Relaxed structures: Nb2Ni2GeSi

One point defect at a time was put into Nb2Ni2GeSi: Si-on-Ge antisite; Nb vacancy (next to 1 Ge, 4 Nb, 4 Ni and 4 Si); He interstitial. The perfect cell has 24 atoms. Its lattice was held, and the atoms relaxed.

A neutral Si-on-Ge antisite in Nb2Ni2GeSi (P4mm), 24-atom cell, relaxed in r2SCAN:
{"group": "I4mm", "cell": {"a": 7.167, "c": 12.95}, "sites": [["Ge", "2a", 0, 0, 0.7941], ["Ge", "4b", 0, 0.5, 0.2933], ["Nb", "2a", 0, 0, 0.001], ["Nb", "2a", 0, 0, 0.4969], ["Nb", "4b", 0, 0.5, 0.0003], ["Nb", "8c", 0.2472, 0.2472, 0.3589], ["Ni", "8d", 0, 0.2473, 0.1755], ["Ni", "8d", 0, 0.2504, 0.6733], ["Si", "2a", 0, 0, 0.2902], ["Si", "8c", 0.25, 0.25, 0.0632]]}

A neutral Si-on-Ge antisite in Nb2Ni2GeSi (P4mm), 24-atom cell, relaxed in PBEsol:
{"group": "I4mm", "cell": {"a": 7.139, "c": 12.881}, "sites": [["Ge", "2a", 0, 0, 0.7948], ["Ge", "4b", 0, 0.5, 0.2941], ["Nb", "2a", 0, 0, 0.0011], ["Nb", "2a", 0, 0, 0.4972], ["Nb", "4b", 0, 0.5, 0.0005], ["Nb", "8c", 0.2473, 0.2473, 0.3584], ["Ni", "8d", 0, 0.2476, 0.1756], ["Ni", "8d", 0, 0.2503, 0.6735], ["Si", "2a", 0, 0, 0.2909], ["Si", "8c", 0.25, 0.25, 0.0624]]}

A neutral Nb vacancy (next to 1 Ge, 4 Nb, 4 Ni and 4 Si) in Nb2Ni2GeSi (P4mm), 24-atom cell, relaxed in r2SCAN:
{"group": "I4mm", "cell": {"a": 7.167, "c": 12.95}, "sites": [["Ge", "2a", 0, 0, 0.2912], ["Ge", "2a", 0, 0, 0.8045], ["Ge", "4b", 0, 0.5, 0.2954], ["Nb", "2a", 0, 0, 0.5036], ["Nb", "4b", 0, 0.5, 0.0022], ["Nb", "8c", 0.2482, 0.2482, 0.3575], ["Ni", "8d", 0, 0.2466, 0.6728], ["Ni", "8d", 0, 0.2542, 0.1738], ["Si", "8c", 0.2427, 0.2427, 0.0604]]}

A neutral Nb vacancy (next to 1 Ge, 4 Nb, 4 Ni and 4 Si) in Nb2Ni2GeSi (P4mm), 24-atom cell, relaxed in PBEsol:
{"group": "I4mm", "cell": {"a": 7.139, "c": 12.881}, "sites": [["Ge", "2a", 0, 0, 0.2925], ["Ge", "2a", 0, 0, 0.8059], ["Ge", "4b", 0, 0.5, 0.2961], ["Nb", "2a", 0, 0, 0.5041], ["Nb", "4b", 0, 0.5, 0.0025], ["Nb", "8c", 0.2482, 0.2482, 0.3567], ["Ni", "8d", 0, 0.2464, 0.6729], ["Ni", "8d", 0, 0.2541, 0.1742], ["Si", "8c", 0.2417, 0.2417, 0.0594]]}

A neutral He interstitial in Nb2Ni2GeSi (P4mm), 24-atom cell, relaxed in r2SCAN:
25
Lattice="0 -7.1671 0 -7.1671 0 0 3.5836 -3.5836 -6.475" pbc="T T T"
Nb -3.577 -7.167 -6.462
Nb -0.007 -7.167 -6.462
He 1.792 -3.584 -5.502
Nb -1.792 -8.96 -4.691
Nb -1.792 -5.374 -4.691
Nb 1.792 -8.855 -4.624
Nb 1.792 -5.479 -4.624
Ge -3.53 -7.167 -3.768
Ge -0.054 -7.167 -3.768
Ge -3.537 -3.584 -3.781
Ge -0.047 -3.584 -3.781
Ni -5.375 -7.167 -2.262
Ni -5.375 -3.584 -2.337
Ni -3.579 -5.376 -2.246
Ni -0.004 -5.376 -2.246
Ni -1.792 -3.584 -2.241
Ni -3.579 -1.791 -2.246
Ni -0.004 -1.791 -2.246
Ni -1.792 -7.167 -2.142
Si -5.375 -5.329 -0.861
Si -5.375 -1.839 -0.861
Si -1.792 -5.335 -0.824
Si -1.792 -1.832 -0.824
Nb -7.043 -7.167 -0.052
Nb -3.708 -7.167 -0.052

A neutral He interstitial in Nb2Ni2GeSi (P4mm), 24-atom cell, relaxed in PBEsol:
25
Lattice="0 -7.1389 0 -7.1389 0 0 3.5694 -3.5694 -6.4406" pbc="T T T"
Nb -3.562 -7.139 -6.429
Nb -0.007 -7.139 -6.429
He 1.785 -3.569 -5.478
Nb -1.785 -8.923 -4.657
Nb -1.785 -5.355 -4.657
Nb 1.785 -8.826 -4.596
Nb 1.785 -5.452 -4.596
Ge -3.517 -7.139 -3.758
Ge -0.052 -7.139 -3.758
Ge -3.524 -3.569 -3.773
Ge -0.046 -3.569 -3.773
Ni -5.354 -7.139 -2.251
Ni -5.354 -3.569 -2.325
Ni -3.565 -5.354 -2.238
Ni -0.004 -5.354 -2.238
Ni -1.785 -3.569 -2.232
Ni -3.565 -1.785 -2.238
Ni -0.004 -1.785 -2.238
Ni -1.785 -7.139 -2.137
Si -5.354 -5.308 -0.845
Si -1.785 -5.314 -0.81
Si -5.354 -1.831 -0.845
Si -1.785 -1.825 -0.81
Nb -7.021 -7.139 -0.047
Nb -3.687 -7.139 -0.047
